Orthorhombic Cu2Ga2SeTe3 from first principles

This crystal was modelled from Cu2Ga2SeTe3 (C2) by rearranging the Cu and Ga atoms into a pattern of space group Amm2.

Method
We optimised the atoms and lattice with plane-wave r2SCAN in VASP, keeping the symmetry. For comparison we relaxed it with PBEsol (GPAW) and the machine-learned potential PET-MAD-S 1.6.

Computing times, on virtual CPUs of a shared Intel Xeon server
Method | k-points | One run
r2SCAN (VASP) | 5×5×4 | not given
r2SCAN (GPAW) | 5×5×4 | 11 min on 8 CPUs
PBEsol (GPAW) | 5×5×4 | 4.6 min on 8 CPUs
HSE06 (VASP) | 3×3×2 | not given
PET-MAD-S 1.6 | n/a | under 1 s on 1 CPU
One run is the wall time to compute the 16-atom cell from scratch, at fixed geometry with those k-points, plus any analysis of its bands, orbitals and charges, which differs between methods.

The density of states is a broadened average over interpolated bands, and can be 20% or more from the value at the Fermi level itself.

Structure
The crystal is orthorhombic (Amm2). Its primitive cell in extended XYZ format, in Å:
16
Lattice="6.6178 -2.9685 -0.0141 3.9661 2.9685 5.2977 -2.6589 -5.953 5.3262" pbc="T T T"
Cu 5.854 -2.968 4.497
Cu 4.682 -2.941 0.857
Cu 4.428 -6.161 7.354
Cu 3.473 -0.235 3.278
Ga 3.33 -3.081 9.999
Ga 1.936 -3.136 5.922
Ga 4.657 -0.111 7.342
Ga 7.178 -3.024 8.664
Se 5.304 -1.588 2.68
Se 2.584 -1.596 7.967
Te 4.077 -4.564 5.394
Te 3.865 1.381 5.28
Te 5.273 -4.714 9.306
Te 1.304 -1.447 4.013
Te -0.087 -4.561 6.8
Te 6.664 -1.599 6.519

Stability
At 0 K, PET-MAD-S 1.6 finds no imaginary vibration at the zone centre. In r2SCAN another ordering, of space group P1, lies 68 meV/atom lower.

Properties
Property | r2SCAN | PBEsol | PET-MAD-S 1.6
Formation energy (eV/atom) | −0.328 | −0.237 | −0.342
Volume per atom (Å³) | 26.13 | 25.65 | 26.13
Bulk modulus (GPa) | n/a | n/a | 53
Density of states within 0.4 eV of E_F (states/eV per atom) | 0.18 | 0.20 | n/a

It has no band gap in r2SCAN, and the states at the Fermi level are mainly Cu d and Te p.